Relaxed structures: CH8N4O4Te

Biaxial strain was applied to CH8N4O4Te in the (100) plane. Positive strain is tensile. Indices refer to the conventional cell of the ordered crystal (P-1). The atoms and the rest of the lattice relaxed, so that the only stress is the imposed one.

CH8N4O4Te (P-1), relaxed in r2SCAN+rVV10:
{"group": "P-1", "cell": {"a": 6.838, "b": 7.002, "c": 7.792, "alpha": 107.26, "beta": 108.34, "gamma": 97.13}, "sites": [["C", "2i", 0.1979, 0.9814, 0.7506], ["H", "2i", 0.0353, 0.8373, 0.8758], ["H", "2i", 0.0693, 0.9743, 0.1964], ["H", "2i", 0.0997, 0.2119, 0.6629], ["H", "2i", 0.1944, 0.5924, 0.7167], ["H", "2i", 0.3092, 0.7379, 0.9546], ["H", "2i", 0.3178, 0.1459, 0.6103], ["H", "2i", 0.4405, 0.8715, 0.6839], ["H", "2i", 0.4722, 0.6522, 0.8333], ["N", "2i", 0.0371, 0.9346, 0.8026], ["N", "2i", 0.2092, 0.1244, 0.673], ["N", "2i", 0.329, 0.7039, 0.8202], ["N", "2i", 0.3604, 0.8862, 0.7784], ["O", "2i", 0.0529, 0.5943, 0.3635], ["O", "2i", 0.2245, 0.788, 0.1351], ["O", "2i", 0.2941, 0.379, 0.1246], ["O", "2i", 0.4859, 0.2496, 0.5118], ["Te", "2i", 0.2696, 0.6202, 0.2775]]}

CH8N4O4Te (P-1), -2% biaxial strain in the (100) plane, relaxed in r2SCAN+D3(BJ):
{"group": "P-1", "cell": {"a": 6.861, "b": 7.056, "c": 7.643, "alpha": 107.66, "beta": 107.15, "gamma": 96.94}, "sites": [["C", "2i", 0.0027, 0.1906, 0.7456], ["H", "2i", 0.039, 0.9339, 0.8068], ["H", "2i", 0.0967, 0.5696, 0.3231], ["H", "2i", 0.1573, 0.9614, 0.132], ["H", "2i", 0.1791, 0.3084, 0.6119], ["H", "2i", 0.2376, 0.089, 0.6608], ["H", "2i", 0.2702, 0.7108, 0.0734], ["H", "2i", 0.3335, 0.5361, 0.184], ["H", "2i", 0.3944, 0.7986, 0.3208], ["N", "2i", 0.0543, 0.9643, 0.2032], ["N", "2i", 0.0903, 0.6478, 0.2282], ["N", "2i", 0.1512, 0.1977, 0.6697], ["N", "2i", 0.2866, 0.6789, 0.2027], ["O", "2i", 0.2378, 0.795, 0.8897], ["O", "2i", 0.2451, 0.4929, 0.5244], ["O", "2i", 0.3625, 0.3122, 0.1268], ["O", "2i", 0.423, 0.9277, 0.6317], ["Te", "2i", 0.3929, 0.7272, 0.7314]]}

CH8N4O4Te (P-1), -2% biaxial strain in the (100) plane, relaxed in rVV10:
{"group": "P-1", "cell": {"a": 6.978, "b": 7.025, "c": 7.79, "alpha": 107.79, "beta": 106.91, "gamma": 97.39}, "sites": [["C", "2i", 0.0067, 0.8067, 0.2523], ["H", "2i", 0.0332, 0.9313, 0.8042], ["H", "2i", 0.1119, 0.5659, 0.3191], ["H", "2i", 0.1568, 0.9633, 0.1256], ["H", "2i", 0.1631, 0.3118, 0.6084], ["H", "2i", 0.2256, 0.0942, 0.6597], ["H", "2i", 0.2629, 0.699, 0.055], ["H", "2i", 0.3406, 0.5356, 0.1759], ["H", "2i", 0.3999, 0.8061, 0.2962], ["N", "2i", 0.0586, 0.9645, 0.2004], ["N", "2i", 0.0997, 0.6444, 0.2237], ["N", "2i", 0.1379, 0.2022, 0.6689], ["N", "2i", 0.2899, 0.6762, 0.1886], ["O", "2i", 0.2188, 0.7836, 0.8742], ["O", "2i", 0.2463, 0.4884, 0.5135], ["O", "2i", 0.3699, 0.303, 0.124], ["O", "2i", 0.4154, 0.9406, 0.6321], ["Te", "2i", 0.3863, 0.729, 0.7251]]}

CH8N4O4Te (P-1), -2% biaxial strain in the (100) plane, relaxed in r2SCAN+rVV10:
{"group": "P-1", "cell": {"a": 6.83, "b": 7.073, "c": 7.601, "alpha": 107.94, "beta": 107.15, "gamma": 97.15}, "sites": [["C", "2i", 0.0045, 0.1909, 0.7459], ["H", "2i", 0.037, 0.9331, 0.8049], ["H", "2i", 0.0907, 0.5671, 0.3201], ["H", "2i", 0.1574, 0.9594, 0.1308], ["H", "2i", 0.1817, 0.3067, 0.6106], ["H", "2i", 0.2396, 0.0877, 0.6603], ["H", "2i", 0.2708, 0.7101, 0.0736], ["H", "2i", 0.3314, 0.5344, 0.1836], ["H", "2i", 0.3936, 0.7968, 0.3242], ["N", "2i", 0.0553, 0.9641, 0.2041], ["N", "2i", 0.0866, 0.6464, 0.2262], ["N", "2i", 0.1539, 0.1971, 0.6697], ["N", "2i", 0.2854, 0.6774, 0.203], ["O", "2i", 0.237, 0.7948, 0.8893], ["O", "2i", 0.2445, 0.4904, 0.5218], ["O", "2i", 0.3608, 0.3108, 0.1252], ["O", "2i", 0.4238, 0.9257, 0.6297], ["Te", "2i", 0.3933, 0.7263, 0.7305]]}

CH8N4O4Te (P-1), -1% biaxial strain in the (100) plane, relaxed in r2SCAN+D3(BJ):
{"group": "P-1", "cell": {"a": 6.931, "b": 6.932, "c": 7.72, "alpha": 107.84, "beta": 107.16, "gamma": 96.9}, "sites": [["C", "2i", 0.0119, 0.8046, 0.2522], ["H", "2i", 0.0304, 0.932, 0.8032], ["H", "2i", 0.1205, 0.5635, 0.319], ["H", "2i", 0.1567, 0.3144, 0.6086], ["H", "2i", 0.1595, 0.9624, 0.1256], ["H", "2i", 0.2203, 0.0961, 0.6597], ["H", "2i", 0.2613, 0.6961, 0.05], ["H", "2i", 0.3444, 0.5328, 0.1713], ["H", "2i", 0.403, 0.8046, 0.2902], ["N", "2i", 0.0612, 0.9627, 0.1996], ["N", "2i", 0.1067, 0.643, 0.2239], ["N", "2i", 0.1323, 0.2046, 0.669], ["N", "2i", 0.2926, 0.6743, 0.1847], ["O", "2i", 0.2167, 0.7793, 0.8694], ["O", "2i", 0.2503, 0.4892, 0.5145], ["O", "2i", 0.3747, 0.3018, 0.1231], ["O", "2i", 0.4137, 0.9405, 0.6358], ["Te", "2i", 0.3845, 0.7282, 0.7242]]}

CH8N4O4Te (P-1), -1% biaxial strain in the (100) plane, relaxed in r2SCAN+rVV10:
{"group": "P-1", "cell": {"a": 6.9, "b": 6.965, "c": 7.679, "alpha": 108.28, "beta": 107.16, "gamma": 97.17}, "sites": [["C", "2i", 0.0066, 0.8046, 0.2516], ["H", "2i", 0.0315, 0.9324, 0.8028], ["H", "2i", 0.1109, 0.5621, 0.3168], ["H", "2i", 0.1582, 0.9601, 0.1255], ["H", "2i", 0.1638, 0.3123, 0.6087], ["H", "2i", 0.2258, 0.0944, 0.6605], ["H", "2i", 0.2633, 0.6981, 0.055], ["H", "2i", 0.3404, 0.5322, 0.1739], ["H", "2i", 0.4008, 0.8038, 0.2995], ["N", "2i", 0.06, 0.9627, 0.2009], ["N", "2i", 0.1002, 0.6424, 0.2228], ["N", "2i", 0.139, 0.2036, 0.6701], ["N", "2i", 0.2905, 0.6745, 0.189], ["O", "2i", 0.2205, 0.7824, 0.873], ["O", "2i", 0.2488, 0.4869, 0.5133], ["O", "2i", 0.3713, 0.303, 0.1226], ["O", "2i", 0.4148, 0.9359, 0.6326], ["Te", "2i", 0.3864, 0.7274, 0.7248]]}

CH8N4O4Te (P-1), +1% biaxial strain in the (100) plane, relaxed in r2SCAN+D3(BJ):
{"group": "P-1", "cell": {"a": 6.772, "b": 7.071, "c": 7.874, "alpha": 107.16, "beta": 107.75, "gamma": 97.01}, "sites": [["C", "2i", 0.1981, 0.9741, 0.751], ["H", "2i", 0.031, 0.8347, 0.8757], ["H", "2i", 0.0701, 0.9764, 0.1947], ["H", "2i", 0.1027, 0.2031, 0.663], ["H", "2i", 0.1944, 0.5887, 0.7269], ["H", "2i", 0.3108, 0.739, 0.9587], ["H", "2i", 0.3224, 0.1356, 0.6122], ["H", "2i", 0.4383, 0.8587, 0.681], ["H", "2i", 0.4732, 0.6486, 0.8374], ["N", "2i", 0.0366, 0.9325, 0.8053], ["N", "2i", 0.2111, 0.1143, 0.6726], ["N", "2i", 0.3296, 0.7007, 0.825], ["N", "2i", 0.3599, 0.8772, 0.7772], ["O", "2i", 0.0447, 0.5985, 0.3592], ["O", "2i", 0.2279, 0.7924, 0.1389], ["O", "2i", 0.292, 0.385, 0.1264], ["O", "2i", 0.4898, 0.2506, 0.5142], ["Te", "2i", 0.2671, 0.6239, 0.2776]]}

CH8N4O4Te (P-1), +1% biaxial strain in the (100) plane, relaxed in rVV10:
{"group": "P-1", "cell": {"a": 6.75, "b": 7.191, "c": 8.026, "alpha": 106.92, "beta": 106.95, "gamma": 97.45}, "sites": [["C", "2i", 0.1953, 0.9688, 0.7508], ["H", "2i", 0.0165, 0.8286, 0.8702], ["H", "2i", 0.0753, 0.9783, 0.1945], ["H", "2i", 0.1025, 0.1959, 0.6612], ["H", "2i", 0.1943, 0.5856, 0.7355], ["H", "2i", 0.3119, 0.7409, 0.9625], ["H", "2i", 0.3252, 0.1289, 0.6135], ["H", "2i", 0.436, 0.8519, 0.6797], ["H", "2i", 0.4746, 0.6498, 0.841], ["N", "2i", 0.0319, 0.931, 0.8069], ["N", "2i", 0.2102, 0.1065, 0.6714], ["N", "2i", 0.33, 0.7, 0.8296], ["N", "2i", 0.3585, 0.873, 0.777], ["O", "2i", 0.0341, 0.603, 0.3604], ["O", "2i", 0.2336, 0.7978, 0.1439], ["O", "2i", 0.2833, 0.3839, 0.1273], ["O", "2i", 0.4895, 0.2526, 0.5134], ["Te", "2i", 0.2643, 0.6254, 0.2796]]}

CH8N4O4Te (P-1), +1% biaxial strain in the (100) plane, relaxed in r2SCAN+rVV10:
{"group": "P-1", "cell": {"a": 6.796, "b": 7.039, "c": 7.831, "alpha": 107.17, "beta": 108.39, "gamma": 97.09}, "sites": [["C", "2i", 0.1992, 0.978, 0.7515], ["H", "2i", 0.035, 0.8369, 0.8772], ["H", "2i", 0.0691, 0.9754, 0.1956], ["H", "2i", 0.1018, 0.2078, 0.6636], ["H", "2i", 0.1942, 0.5906, 0.7217], ["H", "2i", 0.3116, 0.7383, 0.9573], ["H", "2i", 0.32, 0.1403, 0.6108], ["H", "2i", 0.4412, 0.8656, 0.6838], ["H", "2i", 0.4738, 0.6501, 0.836], ["N", "2i", 0.0379, 0.9338, 0.8045], ["N", "2i", 0.2112, 0.1198, 0.6737], ["N", "2i", 0.3302, 0.7023, 0.8231], ["N", "2i", 0.3617, 0.8819, 0.7788], ["O", "2i", 0.0489, 0.597, 0.362], ["O", "2i", 0.2267, 0.7908, 0.1378], ["O", "2i", 0.2915, 0.3823, 0.1251], ["O", "2i", 0.4861, 0.2502, 0.5113], ["Te", "2i", 0.2685, 0.6223, 0.2782]]}

CH8N4O4Te (P-1), +2% biaxial strain in the (100) plane, relaxed in r2SCAN+D3(BJ):
{"group": "P-1", "cell": {"a": 6.702, "b": 7.141, "c": 7.95, "alpha": 107.16, "beta": 107.51, "gamma": 97.04}, "sites": [["C", "2i", 0.1988, 0.9682, 0.752], ["H", "2i", 0.0267, 0.8318, 0.8752], ["H", "2i", 0.0705, 0.9783, 0.1927], ["H", "2i", 0.1054, 0.1959, 0.6644], ["H", "2i", 0.1943, 0.5856, 0.7332], ["H", "2i", 0.3129, 0.7393, 0.961], ["H", "2i", 0.326, 0.1264, 0.614], ["H", "2i", 0.4377, 0.8495, 0.6794], ["H", "2i", 0.4753, 0.6462, 0.8401], ["N", "2i", 0.0366, 0.9308, 0.8084], ["N", "2i", 0.2132, 0.1063, 0.6736], ["N", "2i", 0.3307, 0.6982, 0.8281], ["N", "2i", 0.3604, 0.8702, 0.7765], ["O", "2i", 0.0376, 0.6034, 0.3564], ["O", "2i", 0.2302, 0.7948, 0.1411], ["O", "2i", 0.2882, 0.3894, 0.1288], ["O", "2i", 0.4915, 0.25, 0.5152], ["Te", "2i", 0.2649, 0.6274, 0.2779]]}

CH8N4O4Te (P-1), +2% biaxial strain in the (100) plane, relaxed in rVV10:
{"group": "P-1", "cell": {"a": 6.666, "b": 7.263, "c": 8.105, "alpha": 106.91, "beta": 106.4, "gamma": 97.38}, "sites": [["C", "2i", 0.1955, 0.9617, 0.751], ["H", "2i", 0.0075, 0.8229, 0.8658], ["H", "2i", 0.0759, 0.9794, 0.1922], ["H", "2i", 0.105, 0.1869, 0.6606], ["H", "2i", 0.1968, 0.5814, 0.7429], ["H", "2i", 0.313, 0.7416, 0.9651], ["H", "2i", 0.3312, 0.1194, 0.6162], ["H", "2i", 0.4344, 0.8398, 0.6763], ["H", "2i", 0.4787, 0.6486, 0.8459], ["N", "2i", 0.0314, 0.9293, 0.81], ["N", "2i", 0.2121, 0.0967, 0.6709], ["N", "2i", 0.332, 0.6974, 0.8335], ["N", "2i", 0.3586, 0.8645, 0.7753], ["O", "2i", 0.025, 0.6078, 0.3574], ["O", "2i", 0.2375, 0.8006, 0.1472], ["O", "2i", 0.2765, 0.387, 0.1284], ["O", "2i", 0.4925, 0.2554, 0.5162], ["Te", "2i", 0.2609, 0.628, 0.2794]]}

CH8N4O4Te (P-1), +2% biaxial strain in the (100) plane, relaxed in r2SCAN+rVV10:
{"group": "P-1", "cell": {"a": 6.719, "b": 7.109, "c": 7.905, "alpha": 107.17, "beta": 108.16, "gamma": 97.05}, "sites": [["C", "2i", 0.2007, 0.9708, 0.7528], ["H", "2i", 0.0316, 0.8338, 0.8777], ["H", "2i", 0.0694, 0.9783, 0.1939], ["H", "2i", 0.1052, 0.1991, 0.6645], ["H", "2i", 0.1948, 0.5866, 0.7306], ["H", "2i", 0.3149, 0.7393, 0.9618], ["H", "2i", 0.3245, 0.1294, 0.6126], ["H", "2i", 0.4412, 0.8539, 0.6824], ["H", "2i", 0.477, 0.6468, 0.8408], ["N", "2i", 0.0384, 0.9313, 0.8079], ["N", "2i", 0.2141, 0.1102, 0.6745], ["N", "2i", 0.3324, 0.6991, 0.8282], ["N", "2i", 0.363, 0.8734, 0.7787], ["O", "2i", 0.0408, 0.6023, 0.3588], ["O", "2i", 0.2302, 0.7956, 0.1419], ["O", "2i", 0.2862, 0.3876, 0.1256], ["O", "2i", 0.4877, 0.2512, 0.5123], ["Te", "2i", 0.2657, 0.6262, 0.2785]]}

CH8N4O4Te (P-1), +2% biaxial strain in the (100) plane, other dimensions held, relaxed in r2SCAN+D3(BJ):
{"group": "P-1", "cell": {"a": 6.887, "b": 7.141, "c": 7.954, "alpha": 107.16, "beta": 108.18, "gamma": 97.24}, "sites": [["C", "2i", 0.1994, 0.9794, 0.7502], ["H", "2i", 0.0384, 0.8412, 0.8756], ["H", "2i", 0.0586, 0.9675, 0.1878], ["H", "2i", 0.1066, 0.2086, 0.6676], ["H", "2i", 0.1906, 0.5938, 0.7189], ["H", "2i", 0.3085, 0.7388, 0.9487], ["H", "2i", 0.3211, 0.1401, 0.6137], ["H", "2i", 0.4293, 0.8615, 0.6728], ["H", "2i", 0.4657, 0.6501, 0.8265], ["N", "2i", 0.0431, 0.9399, 0.8075], ["N", "2i", 0.2118, 0.1194, 0.6738], ["N", "2i", 0.3257, 0.7038, 0.8162], ["N", "2i", 0.3563, 0.8803, 0.7711], ["O", "2i", 0.0463, 0.5953, 0.3517], ["O", "2i", 0.2154, 0.7794, 0.1234], ["O", "2i", 0.3034, 0.3871, 0.1352], ["O", "2i", 0.4983, 0.2387, 0.5199], ["Te", "2i", 0.2648, 0.6235, 0.2713]]}

CH8N4O4Te (P-1), +2% biaxial strain in the (100) plane, other dimensions held, relaxed in rVV10:
{"group": "P-1", "cell": {"a": 6.863, "b": 7.262, "c": 8.107, "alpha": 106.92, "beta": 107.76, "gamma": 97.61}, "sites": [["C", "2i", 0.1981, 0.9734, 0.7506], ["H", "2i", 0.029, 0.8374, 0.8738], ["H", "2i", 0.0629, 0.9705, 0.1881], ["H", "2i", 0.1075, 0.2009, 0.6662], ["H", "2i", 0.1906, 0.5904, 0.7311], ["H", "2i", 0.3133, 0.7423, 0.9558], ["H", "2i", 0.3232, 0.1312, 0.6137], ["H", "2i", 0.4285, 0.8535, 0.6733], ["H", "2i", 0.4686, 0.6504, 0.8323], ["N", "2i", 0.0401, 0.9377, 0.8094], ["N", "2i", 0.2119, 0.1106, 0.6728], ["N", "2i", 0.3279, 0.7029, 0.8234], ["N", "2i", 0.3563, 0.875, 0.7721], ["O", "2i", 0.0347, 0.6007, 0.3515], ["O", "2i", 0.2212, 0.7881, 0.1299], ["O", "2i", 0.2941, 0.3877, 0.1349], ["O", "2i", 0.4971, 0.2399, 0.517], ["Te", "2i", 0.262, 0.6265, 0.2736]]}

CH8N4O4Te (P-1), +2% biaxial strain in the (100) plane, other dimensions held, relaxed in r2SCAN+rVV10:
{"group": "P-1", "cell": {"a": 6.906, "b": 7.109, "c": 7.911, "alpha": 107.16, "beta": 108.65, "gamma": 97.29}, "sites": [["C", "2i", 0.2001, 0.982, 0.7506], ["H", "2i", 0.0408, 0.8422, 0.8764], ["H", "2i", 0.0586, 0.9675, 0.1893], ["H", "2i", 0.1056, 0.2118, 0.6673], ["H", "2i", 0.1907, 0.5949, 0.7149], ["H", "2i", 0.3087, 0.738, 0.9482], ["H", "2i", 0.3195, 0.1436, 0.6127], ["H", "2i", 0.432, 0.8667, 0.6756], ["H", "2i", 0.4663, 0.651, 0.8261], ["N", "2i", 0.0435, 0.9402, 0.8064], ["N", "2i", 0.2118, 0.1233, 0.6744], ["N", "2i", 0.3262, 0.7047, 0.8154], ["N", "2i", 0.3579, 0.8839, 0.773], ["O", "2i", 0.0498, 0.5944, 0.3548], ["O", "2i", 0.2147, 0.7788, 0.1232], ["O", "2i", 0.3025, 0.3848, 0.1337], ["O", "2i", 0.4949, 0.2388, 0.5173], ["Te", "2i", 0.266, 0.6222, 0.2722]]}
